Hexagonal CaMg4Mn from first principles

CaMg4Mn was modelled from CaMg4Hf (P-6m2; itself made from Mg2Er by substitution) by replacing Hf by Mn.

We optimised the atoms and lattice with plane-wave PBE in VASP, keeping the symmetry. We then ran LAK (VASP) on the result. For comparison we relaxed it with the machine-learned potential MACE-MPA-0.

Computing times, on virtual CPUs of a shared server
Method | k-points | One run
PBE (VASP) | 6×6×3 | 4.1 min on 2 CPUs
LAK (VASP) | 6×6×3 | 11 min on 4 CPUs
MACE-MPA-0 | n/a | under 1 s on 1 CPU
One run is the wall time to compute the 12-atom cell from scratch, at fixed geometry with those k-points, plus any analysis of its bands, orbitals and charges, which differs between methods.

The density of states is a broadened average over interpolated bands, and can be 20% or more from the value at the Fermi level itself. The formation energy's elemental references include antiferromagnetic fcc Mn. The spins were started parallel, and another order may lie lower.

The crystal is hexagonal (P-6m2). Its primitive cell in extended XYZ format, in Å:
12
Lattice="2.9451 5.101 0 -5.8902 0 0 0 0 9.8087" pbc="T T T"
Mg -2.945 3.422 4.904
Mg 1.445 2.566 0
Mg -1.445 2.566 0
Mg -4.436 0.839 4.904
Mg -2.945 1.7 7.331
Mg -2.945 1.7 2.477
Mg 0 5.07 0
Mg -1.454 0.839 4.904
Ca 0 0 1.918
Ca 0 0 7.891
Mn 0 3.401 6.499
Mn 0 3.401 3.31

Formation energy (eV/atom): PBE gives 0.203, MACE-MPA-0 gives 0.196
Spin moment per atom (μB): PBE gives 0.64, LAK gives 0.70
Volume per atom (Å³): PBE gives 24.56, MACE-MPA-0 gives 24.94
Bulk modulus (GPa): MACE-MPA-0 gives 30
Density of states within 0.4 eV of E_F (states/eV per atom): PBE gives 0.75, LAK gives 0.56

It has no band gap in PBE. Local-orbital PBE in the program CP2K has no result, as its relaxation didn't settle in 14 steps.

At 0 K, MACE-MPA-0 finds no imaginary vibration in a supercell of 48 atoms. In PBE it is unstable against its elements.